Relaxed structures: LaYSc2O6

In LaYSc2O6, every Y atom was replaced by Lu or Bi. Each began in the structure of LaYSc2O6, and the atoms and the lattice relaxed within its symmetry.

LaBiSc2O6 (P-3m1), unstable to distortion according to a learned potential, relaxed in LDA (GPAW):
{"group": "P-3m1", "cell": {"a": 3.647, "c": 12.342}, "sites": [["Bi", "1b", 0, 0, 0.5], ["La", "1a", 0, 0, 0], ["O", "2c", 0, 0, 0.2461], ["O", "2d", "1/3", "2/3", 0.0865], ["O", "2d", "1/3", "2/3", 0.4126], ["Sc", "2d", "1/3", "2/3", 0.2481]]}

LaBiSc2O6 (P-3m1), held on the lattice of LaYSc2O6, relaxed in LDA (GPAW):
{"group": "P-3m1", "cell": {"a": 3.612, "c": 12.042}, "sites": [["Bi", "1b", 0, 0, 0.5], ["La", "1a", 0, 0, 0], ["O", "2c", 0, 0, 0.247], ["O", "2d", "1/3", "2/3", 0.0858], ["O", "2d", "1/3", "2/3", 0.4142], ["Sc", "2d", "1/3", "2/3", 0.2488]]}
